Relaxed structures: ZrAl3

Films of ZrAl3 with (100) faces were cut to different thicknesses. Each has the bulk's composition, and bare surfaces. The in-plane lattice was held at the bulk's, and all atoms relaxed.

The (100) surface of ZrAl3 (I4/mmm), 4.0 Å film, relaxed in PBE (Quantum ESPRESSO):
8
Lattice="9.0179 0 0 0 3.9586 0 0 0 14.9799" pbc="T T F"
Zr 4.509 1.979 6.361
Al 2.262 0 6.571
Al 6.756 0 6.571
Al 0 1.979 6.675
Al 4.509 0 8.305
Al 2.247 1.979 8.409
Al 6.771 1.979 8.409
Zr 0 0 8.619

The (100) surface of ZrAl3 (I4/mmm), 4.0 Å film, relaxed in LDA (CP2K):
8
Lattice="8.8608 0 0 0 3.8904 0 0 0 14.9799" pbc="T T F"
Zr 4.43 1.945 6.373
Al 2.223 0 6.592
Al 6.638 0 6.592
Al 0 1.945 6.699
Al 4.43 0 8.28
Al 2.208 1.945 8.387
Al 6.653 1.945 8.387
Zr 0 0 8.607

The (100) surface of ZrAl3 (I4/mmm), 5.9 Å film, relaxed in PBE (Quantum ESPRESSO):
12
Lattice="9.0179 0 0 0 3.9586 0 0 0 16.9599" pbc="T T F"
Zr 4.509 1.979 6.432
Al 0 1.979 6.549
Al 2.305 0 6.567
Al 6.713 0 6.567
Zr 0 0 8.48
Al 4.509 0 8.48
Al 2.299 1.979 8.48
Al 6.719 1.979 8.48
Al 2.305 0 10.393
Al 6.713 0 10.393
Al 0 1.979 10.41
Zr 4.509 1.979 10.527

The (100) surface of ZrAl3 (I4/mmm), 5.9 Å film, relaxed in LDA (CP2K):
12
Lattice="8.8608 0 0 0 3.8904 0 0 0 16.9599" pbc="T T F"
Zr 4.43 1.945 6.473
Al 2.264 0 6.603
Al 6.597 0 6.603
Al 0 1.945 6.589
Zr 0 0 8.48
Al 4.43 0 8.48
Al 2.254 1.945 8.48
Al 6.607 1.945 8.48
Al 2.264 0 10.357
Al 6.597 0 10.357
Al 0 1.945 10.371
Zr 4.43 1.945 10.487

The (100) surface of ZrAl3 (I4/mmm), 7.9 Å film, relaxed in PBE (Quantum ESPRESSO):
16
Lattice="9.0179 0 0 0 3.9586 0 0 0 18.9398" pbc="T T F"
Al 2.286 0 6.535
Al 6.732 0 6.535
Al 0 1.979 6.522
Zr 4.509 1.979 6.455
Zr 0 0 8.495
Al 4.509 0 8.451
Al 2.257 1.979 8.458
Al 6.761 1.979 8.458
Zr 4.509 1.979 10.445
Al 2.252 0 10.481
Al 6.766 0 10.481
Al 0 1.979 10.489
Al 4.509 0 12.418
Al 2.223 1.979 12.404
Al 6.795 1.979 12.404
Zr 0 0 12.485

The (100) surface of ZrAl3 (I4/mmm), 7.9 Å film, relaxed in LDA (CP2K):
16
Lattice="8.8608 0 0 0 3.8904 0 0 0 18.9398" pbc="T T F"
Zr 4.43 1.945 6.506
Al 2.247 0 6.593
Al 6.614 0 6.593
Al 0 1.945 6.593
Zr 0 0 8.519
Al 4.43 0 8.465
Al 2.218 1.945 8.476
Al 6.643 1.945 8.476
Zr 4.43 1.945 10.421
Al 2.213 0 10.463
Al 6.648 0 10.463
Al 0 1.945 10.475
Al 4.43 0 12.347
Al 2.183 1.945 12.347
Al 6.678 1.945 12.347
Zr 0 0 12.434
